Relaxed structures: UMnO4

In UMnO4, one Mn atom in 4 was replaced by Cr, Fe or Cu. All runs used one cell of 24 atoms, in which the atoms and the lattice relaxed.

UMnO4 (Imma), spin-polarized, relaxed in PBEsol (VASP):
{"group": "Imma", "cell": {"a": 6.591, "b": 6.882, "c": 6.482}, "sites": [["Mn", "4a", 0, 0, 0], ["O", "8h", 0, 0.0296, 0.6968], ["O", "8i", 0.196, 0.25, 0.0377], ["U", "4e", 0, 0.25, 0.4576]]}

UMnO4 (Imma), spin-polarized, relaxed in r2SCAN (VASP):
{"group": "Imma", "cell": {"a": 6.626, "b": 6.961, "c": 6.629}, "sites": [["Mn", "4a", 0, 0, 0], ["O", "8h", 0, 0.0212, 0.6929], ["O", "8i", 0.2018, 0.25, 0.0282], ["U", "4e", 0, 0.25, 0.4712]]}

Cu substituting for Mn in UMnO4 (Imma), 1 in 4, spin-polarized, relaxed in PBEsol (VASP):
{"group": "P2/m", "cell": {"a": 6.361, "b": 6.561, "c": 6.917, "beta": 90.19}, "sites": [["Cu", "1c", 0, 0, 0.5], ["Mn", "1a", 0, 0, 0], ["Mn", "1e", 0.5, 0.5, 0], ["Mn", "1h", 0.5, 0.5, 0.5], ["O", "2m", 0.302, 0, 0.0318], ["O", "2m", 0.3035, 0, 0.468], ["O", "2n", 0.2, 0.5, 0.4689], ["O", "2n", 0.2013, 0.5, 0.0324], ["O", "4o", 0.0411, 0.1998, 0.766], ["O", "4o", 0.4607, 0.3067, 0.7489], ["U", "2m", 0.4523, 0, 0.7466], ["U", "2n", 0.0461, 0.5, 0.7516]]}

Cu substituting for Mn in UMnO4 (Imma), 1 in 4, spin-polarized, relaxed in r2SCAN (VASP):
{"group": "P2/m", "cell": {"a": 6.498, "b": 6.595, "c": 7.001, "beta": 90.14}, "sites": [["Cu", "1c", 0, 0, 0.5], ["Mn", "1a", 0, 0, 0], ["Mn", "1e", 0.5, 0.5, 0], ["Mn", "1h", 0.5, 0.5, 0.5], ["O", "2m", 0.3032, 0, 0.4788], ["O", "2m", 0.3053, 0, 0.0225], ["O", "2n", 0.1961, 0.5, 0.4784], ["O", "2n", 0.1965, 0.5, 0.0222], ["O", "4o", 0.03, 0.2035, 0.7583], ["O", "4o", 0.4714, 0.2994, 0.7493], ["U", "2m", 0.4685, 0, 0.7483], ["U", "2n", 0.0298, 0.5, 0.7507]]}
